Relaxed structures: P2TeS8

In P2TeS8, every S atom was replaced by O or Se. Each began in the structure of P2TeS8, and the atoms and the lattice relaxed within its symmetry.

P2TeS8 (C2/m), unstable to distortion according to a learned potential, relaxed in HSE06+D3 (VASP):
{"group": "C2/m", "cell": {"a": 9.47, "b": 11.142, "c": 6.018, "beta": 108.38}, "sites": [["P", "4i", 0.2361, 0, 0.7025], ["S", "4i", 0.0305, 0.5, 0.183], ["S", "4i", 0.2439, 0, 0.3707], ["S", "8j", 0.1478, 0.1463, 0.8041], ["Te", "2a", 0, 0, 0]]}

P2TeS8 (C2/m), unstable to distortion according to a learned potential, relaxed in rVV10 (our DFT code) (doubtful: it relaxed to a cell whose proportions differ from the given one's by over 8%):
{"group": "C2/m", "cell": {"a": 9.587, "b": 10.084, "c": 6.154, "beta": 108.1}, "sites": [["P", "4i", 0.2333, 0, 0.6901], ["S", "4i", 0.0292, 0.5, 0.184], ["S", "4i", 0.2493, 0.5, 0.6355], ["S", "8j", 0.1409, 0.1648, 0.7826], ["Te", "2a", 0, 0, 0]]}

P2TeS8 (C2/m), unstable to distortion according to a learned potential, relaxed in r2SCAN+D3(BJ) (our DFT code):
{"group": "C2/m", "cell": {"a": 9.479, "b": 10.562, "c": 6.054, "beta": 108.3}, "sites": [["P", "4i", 0.2343, 0, 0.6958], ["S", "4i", 0.0301, 0.5, 0.184], ["S", "4i", 0.2466, 0, 0.3665], ["S", "8j", 0.1441, 0.1552, 0.7931], ["Te", "2a", 0, 0, 0]]}

P2TeO8 (C2/m), unstable to distortion according to a learned potential, relaxed in HSE06+D3 (VASP):
{"group": "C2/m", "cell": {"a": 7.657, "b": 9.219, "c": 5.033, "beta": 110.79}, "sites": [["O", "4i", 0.0263, 0.5, 0.1533], ["O", "4i", 0.2262, 0, 0.3981], ["O", "8j", 0.166, 0.1305, 0.809], ["P", "4i", 0.2492, 0, 0.7085], ["Te", "2a", 0, 0, 0]]}

P2TeO8 (C2/m), unstable to distortion according to a learned potential, relaxed in rVV10 (our DFT code) (doubtful: it relaxed to a cell whose proportions differ from the given one's by over 8%):
{"group": "C2/m", "cell": {"a": 7.682, "b": 8.666, "c": 5.121, "beta": 110.53}, "sites": [["O", "4i", 0.0221, 0.5, 0.1572], ["O", "4i", 0.2367, 0, 0.3916], ["O", "8j", 0.1636, 0.142, 0.7936], ["P", "4i", 0.2496, 0.5, 0.3014], ["Te", "2a", 0, 0, 0]]}

P2TeO8 (C2/m), unstable to distortion according to a learned potential, relaxed in r2SCAN+D3(BJ) (our DFT code):
{"group": "C2/m", "cell": {"a": 7.602, "b": 8.908, "c": 5.059, "beta": 110.78}, "sites": [["O", "4i", 0.0232, 0.5, 0.1548], ["O", "4i", 0.2323, 0, 0.3943], ["O", "8j", 0.1648, 0.136, 0.7998], ["P", "4i", 0.25, 0.5, 0.2973], ["Te", "2a", 0, 0, 0]]}

P2TeSe8 (C2/m), unstable to distortion according to a learned potential, relaxed in rVV10 (our DFT code) (doubtful: it relaxed to a cell whose proportions differ from the given one's by over 8%):
{"group": "C2/m", "cell": {"a": 10.381, "b": 9.883, "c": 6.442, "beta": 105.5}, "sites": [["P", "4i", 0.2232, 0, 0.6845], ["Se", "4i", 0.0409, 0.5, 0.2033], ["Se", "4i", 0.2472, 0, 0.3496], ["Se", "8j", 0.1248, 0.1848, 0.7714], ["Te", "2a", 0, 0, 0]]}

P2TeSe8 (C2/m), unstable to distortion according to a learned potential, relaxed in r2SCAN+D3(BJ) (our DFT code) (doubtful: it relaxed to a cell whose proportions differ from the given one's by over 8%):
{"group": "C2/m", "cell": {"a": 10.161, "b": 10.484, "c": 6.288, "beta": 106.02}, "sites": [["P", "4i", 0.2262, 0, 0.6883], ["Se", "4i", 0.0394, 0.5, 0.2034], ["Se", "4i", 0.245, 0, 0.3481], ["Se", "8j", 0.1315, 0.1699, 0.7823], ["Te", "2a", 0, 0, 0]]}

P2TeSe8 (C2/m), held on the lattice of P2TeS8, relaxed in HSE06+D3 (VASP):
{"group": "C2/m", "cell": {"a": 9.47, "b": 11.132, "c": 6.018, "beta": 108.36}, "sites": [["P", "4i", 0.2246, 0, 0.6904], ["Se", "4i", 0.0305, 0.5, 0.2061], ["Se", "4i", 0.2466, 0.5, 0.6528], ["Se", "8j", 0.1344, 0.1628, 0.7907], ["Te", "2a", 0, 0, 0]]}

P2TeSe8 (C2/m), held on the lattice of P2TeS8, relaxed in rVV10 (our DFT code) (doubtful: it relaxed to a cell whose proportions differ from the given one's by over 8%):
{"group": "C2/m", "cell": {"a": 9.587, "b": 10.084, "c": 6.153, "beta": 108.09}, "sites": [["P", "4i", 0.2178, 0, 0.6817], ["Se", "4i", 0.0318, 0.5, 0.2082], ["Se", "4i", 0.2423, 0.5, 0.6562], ["Se", "8j", 0.1244, 0.1856, 0.7726], ["Te", "2a", 0, 0, 0]]}

P2TeSe8 (C2/m), held on the lattice of P2TeS8, relaxed in r2SCAN+D3(BJ) (our DFT code):
{"group": "C2/m", "cell": {"a": 9.475, "b": 10.561, "c": 6.057, "beta": 108.31}, "sites": [["P", "4i", 0.2216, 0, 0.6854], ["Se", "4i", 0.0315, 0.5, 0.2066], ["Se", "4i", 0.2452, 0.5, 0.6548], ["Se", "8j", 0.1301, 0.1723, 0.7818], ["Te", "2a", 0, 0, 0]]}
